Computed properties of BaAlGaTe4 (P-42m)

This crystal was derived from BaAl2Te4 (P4/nbm) by replacing 50% of the Al by Ga in an ordered pattern.

How was it computed?
Structure relaxed by HSE06 in our DFT code. Relaxed separately: r2SCAN (our DFT code) and the machine-learned potential PET-OMAD-S.

Computing times, on virtual CPUs of a shared AMD EPYC server
Method | k-points | One run
HSE06 (our DFT code) | 3×3×4 | 61 s on 4 CPUs
r2SCAN (our DFT code) | 3×3×4 | 85 s on 1 CPU
r2SCAN+rVV10 (VASP) | 3×3×4 | not given
HISS (our DFT code) | 2×2×3 | 77 s on 2 CPUs
PET-OMAD-S | n/a | under 1 s on 1 CPU
One run is the wall time to compute the 14-atom cell from scratch, at fixed geometry with those k-points, plus any analysis of its bands, orbitals and charges, which differs between methods. Semilocal runs correct the energies, forces and stresses of HISS (our DFT code) for a coarse k-mesh, and a single run's time leaves them out.

Spin-orbit coupling is left out of the properties listed below, though the crystal holds Te.

Where are the atoms?
data_BaAlGaTe4
_symmetry_space_group_name_H-M 'P-42m'
_symmetry_Int_Tables_number 111
_cell_length_a 8.608
_cell_length_b 8.608
_cell_length_c 6.745
_cell_angle_alpha 90
_cell_angle_beta 90
_cell_angle_gamma 90
loop_
_atom_site_label
_atom_site_fract_x
_atom_site_fract_y
_atom_site_fract_z
Ga1 0 0 0
Al1 0.5 0.5 0
Al2 0 0 0.5
Ga2 0.5 0.5 0.5
Te1 0.3336 0.6664 0.249
Te2 0.1665 0.1665 0.2509
Ba1 0 0.5 0

What does the calculation predict?
Property | HSE06 | r2SCAN | PET-OMAD-S
Band gap (eV) | 1.73 | 1.37 | n/a
Formation energy (eV/atom) | −1.014 | −1.018 | −0.808
Volume per atom (Å³) | 35.70 | 35.93 | 33.75
Bulk modulus (GPa) | n/a | n/a | 24
Harmonic-mean electron mass (m_e) | n/a | 0.291 | n/a
Harmonic-mean hole mass (m_e) | n/a | 0.66 | n/a

In HSE06 the gap is direct. Local-orbital PBEsol+D3(BJ) in the program SIESTA disagrees on the harmonic-mean hole mass, giving 0.26 m_e. LDA in our DFT code disagrees on the harmonic-mean hole mass, giving 0.28 m_e.

What is known of its stability?
At 0 K, HSE06 finds no imaginary vibration at the zone centre.